Relaxed structures: Sn2SSe2Te

Hydrostatic pressure was applied to Sn2SSe2Te. The atoms and the lattice relaxed at each pressure.

Sn2SSe2Te (P3m1), at 2 GPa, relaxed in PBE+D3(BJ):
{"group": "P3m1", "cell": {"a": 3.772, "c": 11.983}, "sites": [["S", "1a", 0, 0, 0.3922], ["Se", "1c", "2/3", "1/3", 0.6056], ["Se", "1c", "2/3", "1/3", 0.9127], ["Sn", "1a", 0, 0, 0.7417], ["Sn", "1c", "2/3", "1/3", 0.2699], ["Te", "1a", 0, 0, 0.0779]]}

Sn2SSe2Te (P3m1), at 4 GPa, relaxed in PBE+D3(BJ):
{"group": "P3m1", "cell": {"a": 3.725, "c": 11.818}, "sites": [["S", "1a", 0, 0, 0.3968], ["Se", "1c", "2/3", "1/3", 0.6016], ["Se", "1c", "2/3", "1/3", 0.9097], ["Sn", "1a", 0, 0, 0.7409], ["Sn", "1c", "2/3", "1/3", 0.2712], ["Te", "1a", 0, 0, 0.0799]]}

Sn2SSe2Te (P3m1), at 6 GPa, relaxed in PBE+D3(BJ):
{"group": "P3m1", "cell": {"a": 3.68, "c": 11.722}, "sites": [["S", "1a", 0, 0, 0.4004], ["Se", "1c", "2/3", "1/3", 0.5987], ["Se", "1c", "2/3", "1/3", 0.9069], ["Sn", "1a", 0, 0, 0.7404], ["Sn", "1c", "2/3", "1/3", 0.2722], ["Te", "1a", 0, 0, 0.0814]]}

Sn2SSe2Te (P3m1), at 8 GPa, relaxed in PBE+D3(BJ) (doubtful: the k-mesh, or the interpolation on it, may be too coarse):
{"group": "P3m1", "cell": {"a": 3.603, "c": 11.819}, "sites": [["S", "1a", 0, 0, 0.4057], ["Se", "1c", "2/3", "1/3", 0.5961], ["Se", "1c", "2/3", "1/3", 0.9023], ["Sn", "1a", 0, 0, 0.7393], ["Sn", "1c", "2/3", "1/3", 0.2756], ["Te", "1a", 0, 0, 0.0811]]}
